Computed properties of TaReMo2P4 (Pmm2)

This crystal was built from TaWMo2P4 (Pmm2; itself made from MoP by substitution) by replacing W by Re.

We optimised the atoms and lattice with plane-wave PBE in VASP, keeping the symmetry. For comparison we relaxed it with the machine-learned potential MACE-MPA-0.

Computing times, on virtual CPUs of a shared server
Method | k-points | One run
PBE (VASP) | 11×11×3 | not given
r2SCAN (Quantum ESPRESSO) | 11×11×3 | 9 min on 6 CPUs
MACE-MPA-0 | n/a | under 1 s on 1 CPU
One run is the wall time to compute the 8-atom cell from scratch, at fixed geometry with those k-points, plus any analysis of its bands, orbitals and charges, which differs between methods.

The density of states is a broadened average over interpolated bands, and can be 20% or more from the value at the Fermi level itself. The formation energy's elemental references include orthorhombic P.

The crystal is orthorhombic (Pmm2). Its primitive cell in JSON:
{"lattice_angstrom": [[3.1977, 0.0, 0.0], [0.0, 3.2545, 0.0], [0.0, 0.0, 11.3673]], "species": ["P", "P", "P", "P", "Mo", "Mo", "Ta", "Re"], "fractional": [[0.5, 0.5, 0.9175], [0.5, 0.0, 0.6714], [0.5, 0.5, 0.4137], [0.5, 0.0, 0.1639], [0.0, 0.0, 0.9994], [0.0, 0.5, 0.7535], [0.0, 0.0, 0.5], [0.0, 0.5, 0.2473]]}

Property | PBE | MACE-MPA-0
Formation energy (eV/atom) | −0.606 | −0.600
Volume per atom (Å³) | 14.79 | 14.20
Bulk modulus (GPa) | n/a | 261
Density of states at E_F (states/eV per atom) | 0.38 | n/a

It has no band gap in PBE, and the states at the Fermi level are mainly Mo d and Re d.

At 0 K, MACE-MPA-0 finds it unstable, with imaginary vibration in a supercell of 32 atoms (down to 47i cm⁻¹).